Relaxed structures: Sn3Ge8Si

In Sn3Ge8Si, one Ge atom in 16 (site 5 of 8) was replaced by Al or In. All runs used one cell of 24 atoms, in which the atoms and the lattice relaxed.

Sn3Ge8Si (Pmm2), relaxed in N12 (VASP):
{"group": "Pmm2", "cell": {"a": 4.122, "b": 4.163, "c": 17.752}, "sites": [["Ge", "1a", 0, 0, 0.3342], ["Ge", "1a", 0, 0, 0.9983], ["Ge", "1b", 0, 0.5, 0.0762], ["Ge", "1b", 0, 0.5, 0.4115], ["Ge", "1c", 0.5, 0, 0.9199], ["Ge", "1d", 0.5, 0.5, 0.1545], ["Ge", "1d", 0.5, 0.5, 0.4904], ["Ge", "1d", 0.5, 0.5, 0.8419], ["Si", "1b", 0, 0.5, 0.7675], ["Sn", "1a", 0, 0, 0.6831], ["Sn", "1c", 0.5, 0, 0.2437], ["Sn", "1c", 0.5, 0, 0.579]]}

Sn3Ge8Si (Pmm2), relaxed in r2SCAN+SOC (our DFT code):
{"group": "Pmm2", "cell": {"a": 4.141, "b": 4.162, "c": 17.737}, "sites": [["Ge", "1a", 0, 0, 0.3341], ["Ge", "1a", 0, 0, 0.9987], ["Ge", "1b", 0, 0.5, 0.0766], ["Ge", "1b", 0, 0.5, 0.4117], ["Ge", "1c", 0.5, 0, 0.9205], ["Ge", "1d", 0.5, 0.5, 0.1546], ["Ge", "1d", 0.5, 0.5, 0.49], ["Ge", "1d", 0.5, 0.5, 0.8422], ["Si", "1b", 0, 0.5, 0.7672], ["Sn", "1a", 0, 0, 0.6815], ["Sn", "1c", 0.5, 0, 0.2441], ["Sn", "1c", 0.5, 0, 0.5789]]}

Sn3Ge8Si (Pmm2), relaxed in HSE06 (our DFT code):
{"group": "Pmm2", "cell": {"a": 4.141, "b": 4.171, "c": 17.732}, "sites": [["Ge", "1a", 0, 0, 0.3342], ["Ge", "1a", 0, 0, 0.9987], ["Ge", "1b", 0, 0.5, 0.0767], ["Ge", "1b", 0, 0.5, 0.4119], ["Ge", "1c", 0.5, 0, 0.92], ["Ge", "1d", 0.5, 0.5, 0.1551], ["Ge", "1d", 0.5, 0.5, 0.4905], ["Ge", "1d", 0.5, 0.5, 0.8418], ["Si", "1b", 0, 0.5, 0.7666], ["Sn", "1a", 0, 0, 0.6813], ["Sn", "1c", 0.5, 0, 0.2441], ["Sn", "1c", 0.5, 0, 0.579]]}

Sn3Ge8Si (Pmm2), relaxed in LDA (CP2K):
{"group": "Pmm2", "cell": {"a": 4.079, "b": 4.097, "c": 17.412}, "sites": [["Ge", "1a", 0, 0, 0.3341], ["Ge", "1a", 0, 0, 0.9987], ["Ge", "1b", 0, 0.5, 0.077], ["Ge", "1b", 0, 0.5, 0.412], ["Ge", "1c", 0.5, 0, 0.9203], ["Ge", "1d", 0.5, 0.5, 0.1553], ["Ge", "1d", 0.5, 0.5, 0.4905], ["Ge", "1d", 0.5, 0.5, 0.8418], ["Si", "1b", 0, 0.5, 0.7662], ["Sn", "1a", 0, 0, 0.6803], ["Sn", "1c", 0.5, 0, 0.2444], ["Sn", "1c", 0.5, 0, 0.5792]]}

Al substituting for Ge (site 5 of 8) in Sn3Ge8Si (Pmm2), 1 in 16, relaxed in r2SCAN (our DFT code):
24
Lattice="-4.1637 4.1139 0 4.1637 4.1139 0 0 4.1139 -17.8673" pbc="T T T"
Ge -2.082 8.228 -16.504
Ge 2.082 8.228 -16.477
Ge -2.082 6.185 -15.108
Ge 2.082 6.156 -15.108
Sn 0 6.171 -13.499
Sn 0 10.285 -13.499
Ge -0.005 4.114 -11.896
Ge 0.005 8.228 -11.896
Al -2.082 8.228 -10.537
Ge 2.082 8.228 -10.538
Ge -2.082 6.164 -9.142
Ge 2.082 6.178 -9.142
Sn 0 2.057 -7.572
Sn 0 6.171 -7.572
Sn 0.013 4.114 -5.665
Sn -0.013 8.228 -5.665
Si -2.082 4.114 -4.153
Si 2.082 4.114 -4.127
Ge -2.082 6.165 -2.797
Ge 2.082 6.177 -2.797
Ge 0 2.057 -1.407
Ge 0 6.171 -1.407
Ge 0.006 4.114 -0.015
Ge 4.157 4.114 -0.015

Al substituting for Ge (site 5 of 8) in Sn3Ge8Si (Pmm2), 1 in 16, relaxed in PBEsol (our DFT code):
24
Lattice="-4.1576 4.1066 0 4.1576 4.1066 0 0 4.1066 -17.8353" pbc="T T T"
Ge -2.079 8.213 -16.479
Ge 2.079 8.213 -16.448
Ge 2.079 6.144 -15.081
Ge -2.079 6.176 -15.081
Sn 0 6.16 -13.475
Sn 0 10.267 -13.475
Ge -0.006 4.107 -11.872
Ge 0.006 8.213 -11.872
Al -2.079 8.213 -10.516
Ge 2.079 8.213 -10.516
Ge -2.079 6.154 -9.124
Ge 2.079 6.166 -9.124
Sn 0 2.053 -7.554
Sn 0 6.16 -7.554
Sn 0.014 4.107 -5.654
Sn -0.014 8.213 -5.654
Si -2.079 4.107 -4.148
Si 2.079 4.107 -4.119
Ge -2.079 6.152 -2.795
Ge 2.079 6.168 -2.795
Ge 0 2.053 -1.408
Ge 0 6.16 -1.408
Ge 0.008 4.107 -0.017
Ge 4.15 4.107 -0.017

Al substituting for Ge (site 5 of 8) in Sn3Ge8Si (Pmm2), 1 in 16, relaxed in N12 (VASP):
24
Lattice="-4.1529 4.1002 0 4.1529 4.1002 0 0 4.1002 -17.8466" pbc="T T T"
Ge -2.076 8.2 -16.488
Ge 2.076 8.2 -16.464
Ge 2.076 6.138 -15.091
Ge -2.076 6.163 -15.091
Sn 0 6.15 -13.479
Sn 0 10.25 -13.479
Ge 0.001 4.1 -11.874
Ge -0.001 8.2 -11.874
Al -2.076 8.2 -10.521
Ge 2.076 8.2 -10.521
Ge 2.076 6.149 -9.132
Ge -2.076 6.152 -9.132
Sn 0 2.05 -7.558
Sn 0 6.15 -7.558
Sn 0.011 4.1 -5.642
Sn -0.011 8.2 -5.642
Si -2.076 4.1 -4.146
Si 2.076 4.1 -4.125
Ge -2.076 6.145 -2.808
Ge 2.076 6.156 -2.808
Ge 0 2.05 -1.417
Ge 0 6.15 -1.417
Ge 0.005 4.1 -0.023
Ge 4.147 4.1 -0.023

Al substituting for Ge (site 5 of 8) in Sn3Ge8Si (Pmm2), 1 in 16, relaxed in r2SCAN+SOC (our DFT code):
24
Lattice="-4.1624 4.1123 0 4.1624 4.1123 0 0 4.1123 -17.8689" pbc="T T T"
Ge -2.081 8.225 -16.506
Ge 2.081 8.225 -16.479
Ge -2.081 6.183 -15.109
Ge 2.081 6.154 -15.109
Sn 0 6.168 -13.5
Sn 0 10.281 -13.5
Ge -0.005 4.112 -11.897
Ge 0.005 8.225 -11.897
Al -2.081 8.225 -10.537
Ge 2.081 8.225 -10.539
Ge -2.081 6.162 -9.143
Ge 2.081 6.175 -9.143
Sn 0 2.056 -7.572
Sn 0 6.168 -7.572
Sn 0.013 4.112 -5.666
Sn -0.013 8.225 -5.666
Si -2.081 4.112 -4.154
Si 2.081 4.112 -4.128
Ge -2.081 6.162 -2.798
Ge 2.081 6.175 -2.798
Ge 0 2.056 -1.407
Ge 0 6.168 -1.407
Ge 0.006 4.112 -0.015
Ge 4.156 4.112 -0.015

Al substituting for Ge (site 5 of 8) in Sn3Ge8Si (Pmm2), 1 in 16, relaxed in LDA (CP2K):
24
Lattice="-4.0973 4.0535 0 4.0973 4.0535 0 0 4.0535 -17.5549" pbc="T T T"
Ge -2.049 8.107 -16.214
Ge 2.049 8.107 -16.184
Ge -2.049 6.096 -14.837
Ge 2.049 6.064 -14.837
Sn 0 6.08 -13.261
Sn 0 10.134 -13.261
Ge -0.006 4.053 -11.69
Ge 0.006 8.107 -11.69
Al -2.049 8.107 -10.347
Ge 2.049 8.107 -10.347
Ge -2.049 6.074 -8.971
Ge 2.049 6.087 -8.971
Sn 0 2.027 -7.428
Sn 0 6.08 -7.428
Sn 0.014 4.053 -5.582
Sn -0.014 8.107 -5.582
Si -2.049 4.053 -4.098
Si 2.049 4.053 -4.069
Ge -2.049 6.073 -2.754
Ge 2.049 6.087 -2.754
Ge 0 2.027 -1.385
Ge 0 6.08 -1.385
Ge 0.007 4.053 -0.014
Ge 4.09 4.053 -0.014

In substituting for Ge (site 5 of 8) in Sn3Ge8Si (Pmm2), 1 in 16, relaxed in r2SCAN (our DFT code):
24
Lattice="-4.1865 4.1383 0 4.1865 4.1383 0 0 4.1383 -17.9538" pbc="T T T"
Ge -2.093 8.277 -16.63
Ge 2.093 8.277 -16.569
Ge -2.093 6.241 -15.221
Ge 2.093 6.174 -15.221
Sn 0 6.207 -13.618
Sn 0 10.346 -13.618
Ge -0.087 4.138 -12.03
Ge 0.087 8.277 -12.03
In -2.093 8.277 -10.593
Ge 2.093 8.277 -10.584
Ge -2.093 6.124 -9.103
Ge 2.093 6.291 -9.103
Sn 0 2.069 -7.548
Sn 0 6.207 -7.548
Sn 0.031 4.138 -5.654
Sn -0.031 8.277 -5.654
Si -2.093 4.138 -4.166
Si 2.093 4.138 -4.106
Ge -2.093 6.193 -2.8
Ge 2.093 6.222 -2.8
Ge 0 2.069 -1.416
Ge 0 6.207 -1.416
Ge 0.015 4.138 -0.03
Ge 4.172 4.138 -0.03

In substituting for Ge (site 5 of 8) in Sn3Ge8Si (Pmm2), 1 in 16, relaxed in PBEsol (our DFT code):
24
Lattice="-4.1796 4.1303 0 4.1796 4.1303 0 0 4.1303 -17.9214" pbc="T T T"
Ge -2.09 8.261 -16.607
Ge 2.09 8.261 -16.537
Ge -2.09 6.23 -15.195
Ge 2.09 6.161 -15.195
Sn 0 6.195 -13.594
Sn 0 10.326 -13.594
Ge -0.085 4.13 -12.005
Ge 0.085 8.261 -12.005
In -2.09 8.261 -10.572
Ge 2.09 8.261 -10.562
Ge -2.09 6.115 -9.087
Ge 2.09 6.276 -9.087
Sn 0 2.065 -7.53
Sn 0 6.195 -7.53
Sn 0.033 4.13 -5.642
Sn -0.033 8.261 -5.642
Si -2.09 4.13 -4.163
Si 2.09 4.13 -4.095
Ge -2.09 6.178 -2.797
Ge 2.09 6.213 -2.797
Ge 0 2.065 -1.417
Ge 0 6.195 -1.417
Ge 0.018 4.13 -0.032
Ge 4.162 4.13 -0.032

In substituting for Ge (site 5 of 8) in Sn3Ge8Si (Pmm2), 1 in 16, relaxed in N12 (VASP):
24
Lattice="-4.1791 4.1285 0 4.1791 4.1285 0 0 4.1285 -17.945" pbc="T T T"
Ge -2.09 8.257 -16.631
Ge 2.09 8.257 -16.568
Ge -2.09 6.226 -15.22
Ge 2.09 6.159 -15.22
Sn 0 6.193 -13.614
Sn 0 10.321 -13.614
Ge -0.087 4.128 -12.023
Ge 0.087 8.257 -12.023
In -2.09 8.257 -10.584
Ge 2.09 8.257 -10.572
Ge -2.09 6.112 -9.09
Ge 2.09 6.274 -9.09
Sn 0 2.064 -7.532
Sn 0 6.193 -7.532
Sn 0.03 4.128 -5.63
Sn -0.03 8.257 -5.63
Si -2.09 4.128 -4.162
Si 2.09 4.128 -4.102
Ge -2.09 6.178 -2.811
Ge 2.09 6.208 -2.811
Ge 0 2.064 -1.428
Ge 0 6.193 -1.428
Ge 0.016 4.128 -0.041
Ge 4.163 4.128 -0.041

In substituting for Ge (site 5 of 8) in Sn3Ge8Si (Pmm2), 1 in 16, relaxed in r2SCAN+SOC (our DFT code):
24
Lattice="-4.1855 4.1366 0 4.1855 4.1366 0 0 4.1366 -17.9522" pbc="T T T"
Ge -2.093 8.273 -16.628
Ge 2.093 8.273 -16.568
Ge -2.093 6.238 -15.219
Ge 2.093 6.172 -15.219
Sn 0 6.205 -13.617
Sn 0 10.341 -13.617
Ge -0.087 4.137 -12.029
Ge 0.087 8.273 -12.029
In -2.093 8.273 -10.592
Ge 2.093 8.273 -10.583
Ge -2.093 6.122 -9.102
Ge 2.093 6.288 -9.102
Sn 0 2.068 -7.547
Sn 0 6.205 -7.547
Sn 0.03 4.137 -5.654
Sn -0.03 8.273 -5.654
Si -2.093 4.137 -4.167
Si 2.093 4.137 -4.107
Ge -2.093 6.191 -2.8
Ge 2.093 6.219 -2.8
Ge 0 2.068 -1.416
Ge 0 6.205 -1.416
Ge 0.014 4.137 -0.03
Ge 4.171 4.137 -0.03

In substituting for Ge (site 5 of 8) in Sn3Ge8Si (Pmm2), 1 in 16, relaxed in LDA (CP2K):
24
Lattice="-4.1191 4.0762 0 4.1191 4.0762 0 0 4.0762 -17.6353" pbc="T T T"
Ge -2.06 8.152 -16.335
Ge 2.06 8.152 -16.268
Ge -2.06 6.15 -14.943
Ge 2.06 6.079 -14.943
Sn 0 6.114 -13.374
Sn 0 10.191 -13.374
Ge -0.086 4.076 -11.818
Ge 0.086 8.152 -11.818
In -2.06 8.152 -10.398
Ge 2.06 8.152 -10.391
Ge -2.06 6.031 -8.929
Ge 2.06 6.197 -8.929
Sn 0 2.038 -7.402
Sn 0 6.114 -7.402
Sn 0.033 4.076 -5.571
Sn -0.033 8.152 -5.571
Si -2.06 4.076 -4.112
Si 2.06 4.076 -4.046
Ge -2.06 6.098 -2.757
Ge 2.06 6.131 -2.757
Ge 0 2.038 -1.394
Ge 0 6.114 -1.394
Ge 0.017 4.076 -0.029
Ge 4.102 4.076 -0.029
